Relaxed structures: Ga5P4Sb

One point defect at a time was put into Ga5P4Sb: P vacancy (site 3 of 4); Sb-on-P antisite (site 4 of 4). The perfect cell has 30 atoms. Its lattice was held, and the atoms relaxed.

Ga5P4Sb (Cm), relaxed in r2SCAN (VASP):
{"group": "Cm", "cell": {"a": 6.838, "b": 3.948, "c": 16.324, "beta": 98.03}, "sites": [["Ga", "2a", 0.0979, 0.5, 0.7926], ["Ga", "2a", 0.1998, 0, 0.6002], ["Ga", "2a", 0.3031, 0.5, 0.4072], ["Ga", "2a", 0.4053, 0, 0.2161], ["Ga", "2a", 0.4945, 0.5, 0.9855], ["P", "2a", 0.1457, 0.5, 0.939], ["P", "2a", 0.2491, 0, 0.7463], ["P", "2a", 0.351, 0.5, 0.5536], ["P", "2a", 0.4542, 0, 0.3609], ["Sb", "2a", 0.0494, 0, 0.1486]]}

Ga5P4Sb (Cm), relaxed in PBEsol (VASP):
{"group": "Cm", "cell": {"a": 6.821, "b": 3.938, "c": 16.276, "beta": 98.03}, "sites": [["Ga", "2a", 0.0056, 0, 0.0161], ["Ga", "2a", 0.0939, 0.5, 0.7828], ["Ga", "2a", 0.1974, 0, 0.592], ["Ga", "2a", 0.3, 0.5, 0.3999], ["Ga", "2a", 0.4026, 0, 0.2079], ["P", "2a", 0.0461, 0.5, 0.6382], ["P", "2a", 0.1487, 0, 0.4458], ["P", "2a", 0.2511, 0.5, 0.2536], ["P", "2a", 0.354, 0, 0.0613], ["Sb", "2a", 0.4504, 0.5, 0.8523]]}

A neutral P vacancy (site 3 of 4) in Ga5P4Sb (Cm), 30-atom cell, relaxed in r2SCAN (VASP):
29
Lattice="0 6.8378 0 -5.9217 3.4189 0 1.9739 1.1396 16.1643" pbc="T T T"
Ga -5.833 3.47 0.264
Ga -1.908 3.392 0.357
Ga -3.938 6.908 0.357
P -1.931 5.723 0.977
P 0.085 2.274 1.157
P -3.91 9.193 1.157
Ga -1.607 5.91 3.263
Ga 0.209 2.183 3.624
Ga -3.927 9.346 3.624
P 0.052 4.54 4.127
P -1.964 8.032 4.127
Ga -4.129 4.454 6.006
Ga -0.093 4.515 6.47
Ga -2.058 7.919 6.47
P -2.119 3.403 7.098
P -4.034 6.72 7.098
P -0.062 6.802 7.155
Ga -2.054 3.415 9.482
Ga -3.992 6.77 9.482
Ga -0.017 6.828 9.525
P -0.062 2.27 10.281
P -2.002 5.682 10.295
P -3.987 9.068 10.281
Ga -0.034 2.284 12.637
Ga -3.96 9.085 12.637
Ga -1.97 5.701 12.654
Sb -0.003 4.545 13.819
Sb -3.959 4.552 13.751
Sb -1.987 7.982 13.819

A neutral P vacancy (site 3 of 4) in Ga5P4Sb (Cm), 30-atom cell, relaxed in PBEsol (VASP) (doubtful: this method may have relaxed the cell to another structure than the given one):
29
Lattice="0 6.8205 0 -5.9067 3.4103 0 1.9689 1.1368 16.1167" pbc="T T T"
Ga -0.005 6.817 0.339
Ga -1.954 3.405 0.357
Ga -3.935 6.837 0.357
P 0.036 2.254 1.116
P -1.993 5.67 1.108
P -3.936 9.135 1.116
Ga 0.132 2.2 3.536
Ga -2.079 5.62 3.524
Ga -3.936 9.245 3.536
P 0.007 4.548 4.089
P -1.965 7.963 4.089
Ga -3.948 4.541 5.988
Ga -0.002 4.546 6.426
Ga -1.971 7.956 6.426
P -2.021 3.438 7.078
P -3.94 6.761 7.078
P 0.043 6.845 7.083
Ga -2.008 3.431 9.451
Ga -3.94 6.777 9.451
Ga 0.028 6.837 9.456
P -0.024 2.283 10.235
P -1.955 5.692 10.249
P -3.941 9.068 10.235
Ga -0.011 2.279 12.583
Ga -1.962 5.688 12.604
Ga -3.939 9.082 12.583
Sb -3.947 4.542 13.753
Sb 0.007 4.54 13.779
Sb -1.971 7.967 13.779

A neutral P vacancy (site 3 of 4) in Ga5P4Sb (Cm), 30-atom cell, relaxed in SOGGA11 (VASP) (doubtful: this method may have relaxed the cell to another structure than the given one):
29
Lattice="0 6.8292 0 -5.9143 3.4146 0 1.9714 1.1382 16.2202" pbc="T T T"
Ga -1.909 3.426 0.436
Ga -3.902 6.878 0.436
Ga 0.05 6.858 0.426
P -1.947 5.705 1.141
P 0.087 2.282 1.214
P -3.894 9.178 1.214
Ga -2.132 5.599 3.567
Ga 0.248 2.201 3.673
Ga -3.884 9.358 3.673
P 0.018 4.602 4.08
P -1.92 7.958 4.08
Ga -4.033 4.501 5.854
Ga -0.04 4.536 6.437
Ga -2.006 7.941 6.437
P -2.095 3.442 7.055
P -3.981 6.709 7.055
P 0.023 6.843 7.113
Ga -2.043 3.435 9.438
Ga -3.961 6.757 9.438
Ga 0.022 6.842 9.487
P -0.053 2.29 10.265
P -1.968 5.693 10.274
P -3.958 9.053 10.265
Ga -0.032 2.269 12.627
Ga -1.99 5.68 12.635
Ga -3.965 9.082 12.627
Sb -3.955 4.546 13.902
Sb -0.001 4.543 13.924
Sb -1.981 7.972 13.924

A neutral Sb-on-P antisite (site 4 of 4) in Ga5P4Sb (Cm), 30-atom cell, relaxed in r2SCAN (VASP):
30
Lattice="0 6.8378 0 -5.9217 3.4189 0 1.9739 1.1396 16.1643" pbc="T T T"
Ga -1.81 3.513 0.162
Ga -3.946 6.651 0.161
Ga -0.161 6.933 0.161
Sb -3.947 9.117 0.948
P 0.001 2.28 0.992
P -1.972 5.699 0.992
Ga 0 2.28 3.37
Ga -1.974 5.698 3.37
Ga -3.948 9.117 3.516
P -0.016 4.549 4.151
P -3.948 4.578 4.15
P -1.957 7.967 4.15
Ga -0.018 4.548 6.501
Ga -3.951 4.577 6.501
Ga -1.959 7.966 6.501
P -1.986 3.412 7.226
P -3.95 6.848 7.237
P 0.008 6.831 7.237
Ga -1.977 3.417 9.573
Ga -3.946 6.843 9.589
Ga 0.005 6.836 9.589
P -0.006 2.284 10.311
P -1.973 5.69 10.311
P -3.939 9.122 10.324
Ga -0.006 2.283 12.638
Ga -1.974 5.691 12.638
Ga -3.943 9.12 12.65
Sb -3.965 4.571 13.715
Sb 0.014 4.567 13.717
Sb -1.972 7.956 13.715

A neutral Sb-on-P antisite (site 4 of 4) in Ga5P4Sb (Cm), 30-atom cell, relaxed in PBEsol (VASP):
30
Lattice="0 6.8205 0 -5.9067 3.4103 0 1.9689 1.1368 16.1167" pbc="T T T"
Ga -1.806 3.504 0.173
Ga -3.94 6.626 0.175
Ga -0.17 6.916 0.175
P -0.004 2.273 1.003
P -1.971 5.681 1.003
Sb -3.941 9.092 0.951
Ga -0.001 2.274 3.378
Ga -1.969 5.683 3.378
Ga -3.937 9.094 3.52
P -0.015 4.538 4.139
P -3.939 4.567 4.138
P -1.952 7.946 4.138
Ga -0.015 4.539 6.483
Ga -3.941 4.567 6.483
Ga -1.953 7.945 6.483
P -1.98 3.404 7.19
P -3.938 6.833 7.208
P 0.011 6.814 7.208
Ga -1.973 3.408 9.528
Ga -3.938 6.826 9.554
Ga 0.004 6.818 9.554
P -0.009 2.279 10.264
P -1.969 5.673 10.264
P -3.928 9.1 10.28
Ga -0.007 2.282 12.583
Ga -1.965 5.674 12.583
Ga -3.922 9.103 12.597
Sb -3.956 4.565 13.685
Sb 0.021 4.559 13.684
Sb -1.963 7.933 13.685

A neutral Sb-on-P antisite (site 4 of 4) in Ga5P4Sb (Cm), 30-atom cell, relaxed in SOGGA11 (VASP):
30
Lattice="0 6.8292 0 -5.9143 3.4146 0 1.9714 1.1382 16.2202" pbc="T T T"
Ga -1.781 3.524 0.193
Ga -3.938 6.607 0.214
Ga -0.19 6.944 0.214
Sb -3.94 9.107 0.958
P -0.002 2.282 1.06
P -1.967 5.687 1.06
Ga 0.002 2.281 3.439
Ga -1.967 5.691 3.439
Ga -3.933 9.112 3.554
P -0.007 4.549 4.17
P -3.939 4.577 4.171
P -1.948 7.959 4.171
Ga -0.022 4.54 6.519
Ga -3.944 4.575 6.52
Ga -1.953 7.955 6.52
P -1.986 3.406 7.222
P -3.944 6.845 7.232
P 0.013 6.82 7.232
Ga -1.966 3.418 9.569
Ga -3.935 6.837 9.583
Ga 0.01 6.832 9.583
P -0.001 2.285 10.298
P -1.964 5.686 10.298
P -3.926 9.116 10.308
Ga -0.022 2.266 12.631
Ga -1.992 5.677 12.631
Ga -3.946 9.104 12.635
Sb -3.976 4.557 13.801
Sb 0.004 4.555 13.785
Sb -1.984 7.937 13.801
